Computed properties of Mo6Cu7 (R-3m)

The starting structure is that of Nb6Co7 (R-3m), with Nb replaced by Mo and Co replaced by Cu.

The geometry is from PBEsol (VASP, 500 eV cutoff) under symmetry constraints. Single-point runs followed with SCAN (VASP). Values from the machine-learned potential MACE-MPA-0 follow a separate relaxation.

Computing times, on virtual CPUs of a shared server
Method | k-points | One run
PBEsol (VASP) | 8×8×8 | 3.4 min on 6 CPUs
SCAN (VASP) | 8×8×8 | 5.6 min on 16 CPUs
MACE-MPA-0 | n/a | under 1 s on 1 CPU
One run is the wall time to compute the 13-atom cell from scratch, at fixed geometry with those k-points, plus any analysis of its bands, orbitals and charges, which differs between methods.

The density of states is a broadened average over interpolated bands, and can be 20% or more from the value at the Fermi level itself. The k-mesh alone can make changes of about 3% in the density of states, so its trend here is hardly resolved.

data_Mo6Cu7
_symmetry_space_group_name_H-M 'R-3m'
_symmetry_Int_Tables_number 166
_cell_length_a 4.774
_cell_length_b 4.774
_cell_length_c 25.727
_cell_angle_alpha 90
_cell_angle_beta 90
_cell_angle_gamma 120
loop_
_atom_site_label
_atom_site_fract_x
_atom_site_fract_y
_atom_site_fract_z
Cu1 0 0 0
Cu2 0.3362 0.1681 0.076
Mo1 0 0 0.1669
Mo2 0 0 0.3506
Mo3 0 0 0.4543

Formation energy (eV/atom): PBEsol gives 0.182, MACE-MPA-0 gives 0.181
Volume per atom (Å³): PBEsol gives 13.02, MACE-MPA-0 gives 13.46
Bulk modulus (GPa): MACE-MPA-0 gives 251
Density of states within 0.4 eV of E_F (states/eV per atom): PBEsol gives 0.82, SCAN gives 0.75

It has no band gap in PBEsol, and the states at the Fermi level are mainly Mo d and Cu d. The force field EAM disagrees on the bulk modulus, giving 160 GPa.

At 0 K, MACE-MPA-0 finds no imaginary vibration in a supercell of 52 atoms. In PBEsol it is unstable against its elements.